Relaxed structures: Cu4SnSb

One point defect at a time was put into Cu4SnSb: Sb-on-Cu antisite; Sn vacancy; Sn-on-Sb antisite. The perfect cell has 24 atoms. Its lattice was held, and the atoms relaxed.

Cu4SnSb (F-43m), relaxed in r2SCAN (VASP):
{"group": "F-43m", "cell": {"a": 7.214}, "sites": [["Cu", "16e", 0.1251, 0.1251, 0.6251], ["Sb", "4c", 0.25, 0.25, 0.25], ["Sn", "4a", 0, 0, 0]]}

Cu4SnSb (F-43m), relaxed in PBEsol (GPAW):
{"group": "F-43m", "cell": {"a": 7.18}, "sites": [["Cu", "16e", 0.1251, 0.1251, 0.6251], ["Sb", "4c", 0.25, 0.25, 0.25], ["Sn", "4a", 0, 0, 0]]}

A neutral Sb-on-Cu antisite in Cu4SnSb (F-43m), 24-atom cell, relaxed in r2SCAN (VASP):
24
Lattice="0 7.2144 0 -7.2144 0 0 0 0 7.2144" pbc="T T T"
Sn -3.878 3.451 0.038
Sn -7.116 7.111 0.1
Cu -0.953 4.55 0.683
Cu -2.881 6.187 0.919
Cu -4.581 0.939 0.998
Cu -6.297 2.879 1.027
Sb -1.537 2.024 1.554
Sb -5.342 5.34 1.868
Cu -2.687 4.338 2.497
Cu -0.941 6.212 2.635
Cu -6.531 0.948 2.661
Cu -4.717 2.681 2.875
Sn -3.458 7.17 3.338
Sn -7.174 3.874 3.756
Cu -6.185 6.291 4.33
Cu -4.34 4.708 4.531
Cu -0.934 0.583 4.619
Sb -2.658 2.655 4.552
Sb -5.66 1.532 5.186
Sb -2.029 5.655 5.679
Cu -0.591 2.591 6.279
Cu -6.216 4.573 6.273
Cu -4.554 6.526 6.264
Cu -2.597 0.932 6.622

A neutral Sb-on-Cu antisite in Cu4SnSb (F-43m), 24-atom cell, relaxed in PBEsol (GPAW):
24
Lattice="0 7.1797 0 -7.1797 0 0 0 0 7.1797" pbc="T T T"
Sn -3.797 3.511 0.058
Sn -7.108 7.104 0.071
Cu -0.946 4.504 0.75
Cu -2.812 6.201 0.91
Cu -4.527 0.936 0.959
Cu -6.269 2.809 0.978
Sb -1.593 1.908 1.604
Sb -5.372 5.37 1.805
Cu -2.692 4.378 2.529
Cu -6.43 0.941 2.672
Cu -0.941 6.216 2.653
Cu -4.648 2.683 2.799
Sn -3.517 7.117 3.385
Sn -7.12 3.792 3.661
Cu -6.203 6.264 4.366
Sb -2.655 2.654 4.521
Cu -4.382 4.644 4.491
Cu -0.91 0.655 4.576
Sb -5.575 1.588 5.266
Sb -1.913 5.57 5.589
Cu -6.221 4.522 6.239
Cu -4.508 6.425 6.234
Cu -0.659 2.599 6.27
Cu -2.605 0.907 6.518

A neutral Sn vacancy in Cu4SnSb (F-43m), 24-atom cell, relaxed in r2SCAN (VASP):
{"group": "P-43m", "cell": {"a": 7.214}, "sites": [["Cu", "4e", 0.3772, 0.3772, 0.6228], ["Cu", "12i", 0.128, 0.128, 0.6228], ["Sb", "4e", 0.2106, 0.2106, 0.2106], ["Sn", "3c", 0, 0.5, 0.5]]}

A neutral Sn vacancy in Cu4SnSb (F-43m), 24-atom cell, relaxed in PBEsol (GPAW):
{"group": "P-43m", "cell": {"a": 7.18}, "sites": [["Cu", "4e", 0.3767, 0.3767, 0.6233], ["Cu", "12i", 0.1273, 0.1273, 0.6234], ["Sb", "4e", 0.2135, 0.2135, 0.2135], ["Sn", "3c", 0, 0.5, 0.5]]}

A neutral Sn-on-Sb antisite in Cu4SnSb (F-43m), 24-atom cell, relaxed in r2SCAN (VASP):
{"group": "P-43m", "cell": {"a": 7.214}, "sites": [["Cu", "4e", 0.375, 0.375, 0.375], ["Cu", "12i", 0.1241, 0.1241, 0.3737], ["Sb", "3c", 0, 0.5, 0.5], ["Sn", "1a", 0, 0, 0], ["Sn", "4e", 0.2488, 0.2488, 0.7512]]}

A neutral Sn-on-Sb antisite in Cu4SnSb (F-43m), 24-atom cell, relaxed in PBEsol (GPAW):
{"group": "P-43m", "cell": {"a": 7.18}, "sites": [["Cu", "4e", 0.375, 0.375, 0.375], ["Cu", "12i", 0.1246, 0.1246, 0.3743], ["Sb", "3c", 0, 0.5, 0.5], ["Sn", "1a", 0, 0, 0], ["Sn", "4e", 0.2489, 0.2489, 0.7511]]}
